Cubic LiTiRhPb from first principles

This crystal was built from LiTiRhSi (F-43m) by replacing Si by Pb.

Method
r2SCAN: meta-GGA DFT (VASP), gave the structure
HSE06: hybrid DFT (VASP), at the r2SCAN geometry

Computing times, on virtual CPUs of a shared Intel Xeon server
Method | k-points | One run
r2SCAN (VASP) | 9×9×9 | 80 s on 1 CPU
rSCAN (VASP) | 9×9×9 | 44 s on 1 CPU
mTASK (VASP) | 9×9×9 | 11 min on 1 CPU
HSE06 (VASP) | 5×5×5 | 6.7 min on 4 CPUs
DD-RSH-CAM (VASP) | 5×5×5 | 9.3 min on 4 CPUs
One run is the wall time to compute the 4-atom cell from scratch, at fixed geometry with those k-points, plus any analysis of its bands, orbitals and charges, which differs between methods. One run of DD-RSH-CAM (VASP) leaves out the run for its permittivity.

Spin-orbit coupling is left out of the gap, though the crystal holds Pb. A mobility here is the drift mobility that phonons alone allow, with no impurities, defects or alloy disorder; a Hall mobility can be 0.6 to 2 times that. It is from the Boltzmann equation at the r2SCAN geometry, with bands fitted to a separate HSE06 run and spin–orbit coupling added. The phonons and couplings are PBEsol's, as the program for them takes no meta-GGA. The phonons are adjusted to match the speeds of sound and zone-centre vibrations of r2SCAN (VASP), and PBEsol's permittivity is lowered by a rule tuned to measured ones. In tests with r2SCAN the mobility was 0.7 to 1.2 times the highest measured one for the purest crystals (Si, Ge, GaAs and InP). Across 33 crystals this ratio was typically 1.3, as it was with PBEsol, and between 0.8 and 5 in four cases out of five. A change of under about 10% can be numerical. For holes, two kinds of valley lie so close in energy that HSE06's usual error could change the mobility greatly.

Structure
The crystal is cubic (F-43m). Its primitive cell in extended XYZ format, in Å:
4
Lattice="0 3.1798 3.1798 3.1798 0 3.1798 3.1798 3.1798 0" pbc="T T T"
Li 0 0 0
Pb 1.59 1.59 1.59
Ti 4.77 4.77 4.77
Rh 3.18 3.18 3.18

Stability
At 0 K, r2SCAN finds no imaginary vibration at the zone centre.

Properties
Method | Band gap (eV) | Formation energy (eV/atom) | Volume per atom (Å³) | Hole mobility at 300 K (mean over directions), in cm²/(V s)
r2SCAN | 1.17 | −0.492 | 16.08 | 20.1
HSE06 | 1.44 | n/a | n/a | n/a

In r2SCAN the gap is indirect; the valence edge is mainly Ti d; the conduction edge is mainly Ti d.